Computed properties of WFe5 (P-62m)

WFe5 was built from WNi5 (P-62m) by replacing Ni by Fe.

How was it computed?
r2SCAN: meta-GGA DFT (VASP), gave the structure
PBEsol: plane-wave DFT (GPAW), relaxed for itself
RPA@r2SCAN: random-phase approximation (VASP), at the r2SCAN geometry
PET-OMat-S: machine-learned potential, relaxed for itself

Computing times, on virtual CPUs of a shared Intel Xeon server
Method | k-points | One run
r2SCAN (VASP) | 10×10×10 | not given
r2SCAN (GPAW) | 10×10×10 | 2.1 min on 6 CPUs
PBEsol (GPAW) | 10×10×10 | 1.8 min on 2 CPUs
v2-sregTM (VASP) | 10×10×10 | not given
RPA@r2SCAN (VASP) | n/a | not given
PET-OMat-S | n/a | under 1 s on 1 CPU
PBEsol+DMFT (w2dynamics) | 16×16×16 | not given
One run is the wall time to compute the 6-atom cell from scratch, at fixed geometry with those k-points, plus any analysis of its bands, orbitals and charges, which differs between methods. The RPA's time for a cell covers about twenty starts of its program, on the primitive cell and several k-meshes, which count as one run. DMFT's k-points and times are for primitive cells, which can have fewer atoms, and one run covers its bands and all the iterations of its loop.

The properties listed below are for a state without spin. Of similar compositions that were left so, about one in seven turned out to have a magnetic state that lies lower, so the missing moment may come from the set-up. The RPA's numerical error is about 5 meV per atom in a crystal with a clear gap and 15 in one without, or at times three times that, so it doesn't resolve smaller differences. Its formation energies count from magnetic elements whose own energies can be 0.1 to 0.2 eV per atom off. The density of states is a broadened average over interpolated bands, and can be 20% or more from the value at the Fermi level itself.

Where are the atoms?
The crystal is hexagonal (P-62m). Its primitive cell in extended XYZ format, in Å:
6
Lattice="4.3674 0 0 -2.1837 3.7823 0 0 0 3.9767" pbc="T T T"
Fe 0 2.522 0
Fe 2.184 1.261 0
Fe 1.573 0 1.988
Fe 1.397 2.42 1.988
Fe -0.787 1.363 1.988
W 0 0 0

What is known of its stability?
At 0 K, PET-OMat-S finds no imaginary vibration in a supercell of 48 atoms. In r2SCAN it is unstable against its elements, as long as it has no moment.

What does the calculation predict?
Method | Formation energy (eV/atom) | Volume per atom (Å³) | Bulk modulus (GPa) | Density of states at E_F (states/eV per atom)
r2SCAN | 0.596 | 10.95 | n/a | 1.12
PBEsol | 0.029 | 10.96 | n/a | 1.17
RPA@r2SCAN | 0.162 | n/a | n/a | n/a
PET-OMat-S | 0.108 | 11.34 | 112 | n/a

It has no band gap in r2SCAN, and the states at the Fermi level are mainly Fe d. Dynamical mean-field theory (PBEsol+DMFT in w2dynamics; U = 6.6 eV and J = 0.82 eV on Fe d) describes the paramagnet at 600 K. Such results depend on U and J. The paramagnet is a Fermi liquid. It has a mass enhancement of 1.5 and no large unscreened d moment.